Li4Sc2Al2Se3S5 (P1)

This crystal was modelled from Li2TlAlSe4 (I-4) by replacing 62.5% of the Se by S in an ordered pattern, then replacing Tl by Sc.

How was it computed?
GPAW relaxed the cell in PBEsol, with GPAW's PBE PAW data sets, plane waves to 550 eV, Gaussian smearing of 0.02 eV. That geometry also served for the hybrid HSE06 (VASP).

Computing times, on virtual CPUs of a shared AMD EPYC server
Method | k-points | One run
PBEsol (GPAW) | 4×4×4 | 5.5 min on 6 CPUs
r2SCAN (VASP) | 4×4×4 | not given
ωB97X (VASP) | 2×2×2 | not given
HSE06 (VASP) | 2×2×2 | not given
One run is the wall time to compute the 16-atom cell from scratch, at fixed geometry with those k-points, plus any analysis of its bands, orbitals and charges, which differs between methods.

The formation energy's elemental references include the S8 molecule.

Where are the atoms?
The crystal is triclinic (P1). Its primitive cell in extended XYZ format, in Å:
16
Lattice="2.8561 2.8466 -5.4664 2.8694 2.8255 5.4623 5.7806 -5.7282 0.0176" pbc="T T T"
Li 5.836 -5.664 -0.029
Li 5.753 -0.038 -0.149
Li 5.67 2.889 -2.666
Li 5.767 -2.883 -2.607
Al 8.668 -0.077 -2.701
Al 2.866 -0.011 -2.681
S 7.34 -1.392 -1.409
S 4.41 1.499 4.066
S 4.178 1.33 -1.406
S 7.11 -1.586 4.065
S 7.13 -4.221 1.457
Se 4.373 4.209 1.403
Se 4.407 -1.506 1.437
Se 7.113 1.409 1.428
Sc 8.594 -2.932 -0.002
Sc 5.759 -0.049 5.385

What is known of its stability?
At 0 K, the machine-learned potential PET-MAD-S 1.6+D3(BJ) finds no imaginary vibration in a supercell of 64 atoms.

What does the calculation predict?
Property | Method and value
Band gap (eV) | PBEsol gives 2.69, HSE06 gives 3.85
Formation energy (eV/atom) | PBEsol gives −1.344
Volume per atom (Å³) | PBEsol gives 22.40

In PBEsol the gap is indirect; the valence edge is mainly Se p; the conduction edge is mainly Sc d. ωB97X typically makes a semiconductor's gap 4.2 eV too wide. The hybrid ωB97X in the program VASP disagrees on the band gap, giving 8.41 eV.